Relaxed structures: W4SSe7

In W4SSe7, every W atom was replaced by Mo or Sn. Each began in the structure of W4SSe7, and the atoms and the lattice relaxed within its symmetry.

Sn4SSe7 (P3m1), relaxed in PBE+D3(BJ) (GPAW):
{"group": "P3m1", "cell": {"a": 3.802, "c": 22.865}, "sites": [["S", "1a", 0, 0, 0.5533], ["Se", "1a", 0, 0, 0.05], ["Se", "1a", 0, 0, 0.2027], ["Se", "1a", 0, 0, 0.7005], ["Se", "1c", "2/3", "1/3", 0.2992], ["Se", "1c", "2/3", "1/3", 0.4512], ["Se", "1c", "2/3", "1/3", 0.796], ["Se", "1c", "2/3", "1/3", 0.9489], ["Sn", "1a", 0, 0, 0.3768], ["Sn", "1a", 0, 0, 0.8731], ["Sn", "1c", "2/3", "1/3", 0.1258], ["Sn", "1c", "2/3", "1/3", 0.6224]]}

Sn4SSe7 (P3m1), held on the lattice of W4SSe7, relaxed in PBE+D3(BJ) (GPAW):
{"group": "P3m1", "cell": {"a": 3.26, "c": 25.394}, "sites": [["S", "1a", 0, 0, 0.5538], ["Se", "1a", 0, 0, 0.0397], ["Se", "1a", 0, 0, 0.2091], ["Se", "1a", 0, 0, 0.7086], ["Se", "1c", "2/3", "1/3", 0.2901], ["Se", "1c", "2/3", "1/3", 0.4583], ["Se", "1c", "2/3", "1/3", 0.7864], ["Se", "1c", "2/3", "1/3", 0.9571], ["Sn", "1a", 0, 0, 0.3785], ["Sn", "1a", 0, 0, 0.8741], ["Sn", "1c", "2/3", "1/3", 0.1244], ["Sn", "1c", "2/3", "1/3", 0.6198]]}
